Relaxed structures: Ga3Al3As4Sb2

In Ga3Al3As4Sb2, every Al atom was replaced by B or In. Each began in the structure of Ga3Al3As4Sb2, and the atoms and the lattice relaxed within its symmetry.

Ga3Al3As4Sb2 (P3m1), relaxed in r2SCAN (VASP):
{"group": "P3m1", "cell": {"a": 4.132, "c": 20.287}, "sites": [["Al", "1a", 0, 0, 0.3443], ["Al", "1a", 0, 0, 0.8224], ["Al", "1c", "2/3", "1/3", 0.1625], ["As", "1a", 0, 0, 0.7013], ["As", "1b", "1/3", "2/3", 0.3817], ["As", "1c", "2/3", "1/3", 0.0415], ["As", "1c", "2/3", "1/3", 0.5417], ["Ga", "1b", "1/3", "2/3", 0.003], ["Ga", "1b", "1/3", "2/3", 0.5034], ["Ga", "1c", "2/3", "1/3", 0.6628], ["Sb", "1a", 0, 0, 0.213], ["Sb", "1b", "1/3", "2/3", 0.8725]]}

Ga3Al3As4Sb2 (P3m1), relaxed in SCAN+rVV10 (VASP):
{"group": "P3m1", "cell": {"a": 4.12, "c": 20.224}, "sites": [["Al", "1a", 0, 0, 0.3441], ["Al", "1a", 0, 0, 0.8228], ["Al", "1c", "2/3", "1/3", 0.1621], ["As", "1a", 0, 0, 0.7018], ["As", "1b", "1/3", "2/3", 0.3814], ["As", "1c", "2/3", "1/3", 0.0411], ["As", "1c", "2/3", "1/3", 0.5419], ["Ga", "1b", "1/3", "2/3", 0.0027], ["Ga", "1b", "1/3", "2/3", 0.5029], ["Ga", "1c", "2/3", "1/3", 0.6637], ["Sb", "1a", 0, 0, 0.2127], ["Sb", "1b", "1/3", "2/3", 0.8727]]}

Ga3Al3As4Sb2 (P3m1), relaxed in HSE06 (VASP):
{"group": "P3m1", "cell": {"a": 4.129, "c": 20.284}, "sites": [["Al", "1a", 0, 0, 0.3439], ["Al", "1a", 0, 0, 0.8226], ["Al", "1c", "2/3", "1/3", 0.1626], ["As", "1a", 0, 0, 0.7015], ["As", "1b", "1/3", "2/3", 0.3815], ["As", "1c", "2/3", "1/3", 0.0416], ["As", "1c", "2/3", "1/3", 0.5417], ["Ga", "1b", "1/3", "2/3", 0.003], ["Ga", "1b", "1/3", "2/3", 0.5033], ["Ga", "1c", "2/3", "1/3", 0.663], ["Sb", "1a", 0, 0, 0.2128], ["Sb", "1b", "1/3", "2/3", 0.8725]]}

Ga3B3As4Sb2 (P3m1), relaxed in r2SCAN (VASP):
{"group": "P3m1", "cell": {"a": 3.809, "c": 18.848}, "sites": [["As", "1a", 0, 0, 0.7182], ["As", "1b", "1/3", "2/3", 0.3622], ["As", "1c", "2/3", "1/3", 0.0578], ["As", "1c", "2/3", "1/3", 0.5405], ["B", "1a", 0, 0, 0.3283], ["B", "1a", 0, 0, 0.8286], ["B", "1c", "2/3", "1/3", 0.1683], ["Ga", "1b", "1/3", "2/3", 0.0087], ["Ga", "1b", "1/3", "2/3", 0.4921], ["Ga", "1c", "2/3", "1/3", 0.6695], ["Sb", "1a", 0, 0, 0.2074], ["Sb", "1b", "1/3", "2/3", 0.8686]]}

Ga3B3As4Sb2 (P3m1), relaxed in PBEsol (VASP):
{"group": "P3m1", "cell": {"a": 3.795, "c": 18.808}, "sites": [["As", "1a", 0, 0, 0.7188], ["As", "1b", "1/3", "2/3", 0.3611], ["As", "1c", "2/3", "1/3", 0.0583], ["As", "1c", "2/3", "1/3", 0.5404], ["B", "1a", 0, 0, 0.3286], ["B", "1a", 0, 0, 0.829], ["B", "1c", "2/3", "1/3", 0.1686], ["Ga", "1b", "1/3", "2/3", 0.0086], ["Ga", "1b", "1/3", "2/3", 0.4911], ["Ga", "1c", "2/3", "1/3", 0.6693], ["Sb", "1a", 0, 0, 0.2076], ["Sb", "1b", "1/3", "2/3", 0.8687]]}

Ga3B3As4Sb2 (P3m1), relaxed in SCAN+rVV10 (VASP):
{"group": "P3m1", "cell": {"a": 3.797, "c": 18.789}, "sites": [["As", "1a", 0, 0, 0.7184], ["As", "1b", "1/3", "2/3", 0.3619], ["As", "1c", "2/3", "1/3", 0.0579], ["As", "1c", "2/3", "1/3", 0.5404], ["B", "1a", 0, 0, 0.3283], ["B", "1a", 0, 0, 0.8287], ["B", "1c", "2/3", "1/3", 0.168], ["Ga", "1b", "1/3", "2/3", 0.0091], ["Ga", "1b", "1/3", "2/3", 0.4917], ["Ga", "1c", "2/3", "1/3", 0.6694], ["Sb", "1a", 0, 0, 0.2072], ["Sb", "1b", "1/3", "2/3", 0.8689]]}

Ga3B3As4Sb2 (P3m1), relaxed in HSE06 (VASP):
{"group": "P3m1", "cell": {"a": 3.798, "c": 18.841}, "sites": [["As", "1a", 0, 0, 0.7189], ["As", "1b", "1/3", "2/3", 0.3614], ["As", "1c", "2/3", "1/3", 0.0582], ["As", "1c", "2/3", "1/3", 0.5406], ["B", "1a", 0, 0, 0.3278], ["B", "1a", 0, 0, 0.829], ["B", "1c", "2/3", "1/3", 0.1685], ["Ga", "1b", "1/3", "2/3", 0.0087], ["Ga", "1b", "1/3", "2/3", 0.4916], ["Ga", "1c", "2/3", "1/3", 0.6697], ["Sb", "1a", 0, 0, 0.2072], ["Sb", "1b", "1/3", "2/3", 0.8685]]}

Ga3In3As4Sb2 (P3m1), relaxed in r2SCAN (VASP):
{"group": "P3m1", "cell": {"a": 4.27, "c": 21.107}, "sites": [["As", "1a", 0, 0, 0.6938], ["As", "1b", "1/3", "2/3", 0.3925], ["As", "1c", "2/3", "1/3", 0.0344], ["As", "1c", "2/3", "1/3", 0.5429], ["Ga", "1b", "1/3", "2/3", 0.0004], ["Ga", "1b", "1/3", "2/3", 0.5091], ["Ga", "1c", "2/3", "1/3", 0.6597], ["In", "1a", 0, 0, 0.3493], ["In", "1a", 0, 0, 0.8184], ["In", "1c", "2/3", "1/3", 0.1592], ["Sb", "1a", 0, 0, 0.2157], ["Sb", "1b", "1/3", "2/3", 0.8748]]}

Ga3In3As4Sb2 (P3m1), relaxed in PBEsol (VASP):
{"group": "P3m1", "cell": {"a": 4.254, "c": 21.044}, "sites": [["As", "1a", 0, 0, 0.6937], ["As", "1b", "1/3", "2/3", 0.3923], ["As", "1c", "2/3", "1/3", 0.0342], ["As", "1c", "2/3", "1/3", 0.5428], ["Ga", "1b", "1/3", "2/3", 0.0005], ["Ga", "1b", "1/3", "2/3", 0.5093], ["Ga", "1c", "2/3", "1/3", 0.6599], ["In", "1a", 0, 0, 0.3492], ["In", "1a", 0, 0, 0.8182], ["In", "1c", "2/3", "1/3", 0.159], ["Sb", "1a", 0, 0, 0.2158], ["Sb", "1b", "1/3", "2/3", 0.875]]}

Ga3In3As4Sb2 (P3m1), relaxed in SCAN+rVV10 (VASP):
{"group": "P3m1", "cell": {"a": 4.24, "c": 20.997}, "sites": [["As", "1a", 0, 0, 0.6934], ["As", "1b", "1/3", "2/3", 0.3927], ["As", "1c", "2/3", "1/3", 0.0346], ["As", "1c", "2/3", "1/3", 0.5427], ["Ga", "1b", "1/3", "2/3", 0.0004], ["Ga", "1b", "1/3", "2/3", 0.5092], ["Ga", "1c", "2/3", "1/3", 0.6593], ["In", "1a", 0, 0, 0.3498], ["In", "1a", 0, 0, 0.8177], ["In", "1c", "2/3", "1/3", 0.1593], ["Sb", "1a", 0, 0, 0.2162], ["Sb", "1b", "1/3", "2/3", 0.8746]]}
